Computed properties of TaNiSi2 (Cmcm)

TaNiSi2 was derived from ZrNiSi2 (Cmcm) by replacing Zr by Ta.

The geometry is from r2SCAN (our DFT code, 500 eV cutoff) under symmetry constraints. Values from the hybrid HSE06 (our DFT code), PBEsol (our DFT code) and MS-B86bl (VASP) follow a separate relaxation.

Computing times, on virtual CPUs of a shared AMD EPYC server
Method | k-points | One run
r2SCAN (our DFT code) | 10×10×10 | 2.2 min on 1 CPU
PBEsol (our DFT code) | 10×10×10 | 71 s on 1 CPU
r2SCAN+rVV10 (our DFT code) | 10×10×10 | 56 s on 1 CPU
MS-B86bl (VASP) | 10×10×10 | not given
HSE06 (our DFT code) | 8×8×8 | 44 s on 8 CPUs
PBEsol+DMFT (w2dynamics) | 10×10×10 | not given
One run is the wall time to compute the 8-atom cell from scratch, at fixed geometry with those k-points, plus any analysis of its bands, orbitals and charges, which differs between methods. DMFT's k-points and times are for primitive cells, which can have fewer atoms, and one run covers its bands and all the iterations of its loop.

The properties listed below are for a state with no moment on Ni. HSE06 tends to make a metal's bands too wide and its moments too large, so a GGA is often nearer to measurement. MS-B86bl is a meta-GGA “made simple”, meant for molecules on metals. The density of states is a broadened average over interpolated bands, and can be 20% or more from the value at the Fermi level itself.

The crystal is orthorhombic (Cmcm). Its primitive cell in extended XYZ format, in Å:
8
Lattice="3.4569 0 0 0 0 3.7407 1.7285 -8.4312 0" pbc="T T T"
Si 1.728 -0.665 2.806
Si 3.457 -7.766 0.935
Si 3.457 -4.325 2.806
Si 1.728 -4.107 0.935
Ni 1.728 -2.832 2.806
Ni 3.457 -5.599 0.935
Ta 1.728 -7.067 2.806
Ta 3.457 -1.364 0.935

Formation energy (eV/atom): r2SCAN gives −0.306, HSE06 gives −0.347, PBEsol gives −0.386, MS-B86bl gives −0.261
Volume per atom (Å³): r2SCAN gives 13.63, HSE06 gives 13.54, PBEsol gives 13.44, MS-B86bl gives 13.52
Bulk modulus (GPa): r2SCAN gives 178, PBEsol gives 185
Density of states at E_F (states/eV per atom): r2SCAN gives 0.44, HSE06 gives 0.36, PBEsol gives 0.46, MS-B86bl gives 0.43
Shear modulus (GPa): r2SCAN gives 75, PBEsol gives 62
Debye temperature from elasticity (K): r2SCAN gives 402, PBEsol gives 366

It has no band gap in r2SCAN. It has none in HSE06 either. The machine-learned potential MACE-MPA-0 has no result, as it relaxes the crystal to another structure. Dynamical mean-field theory (PBEsol+DMFT in w2dynamics; U = 8.5 eV and J = 0.93 eV on Ni d) describes the paramagnet at 600 K. Such results depend on U and J. The paramagnet is a Fermi liquid. It has a mass enhancement of 1.0 and no large unscreened d moment.

At 0 K, PBEsol finds no imaginary vibration at the zone centre.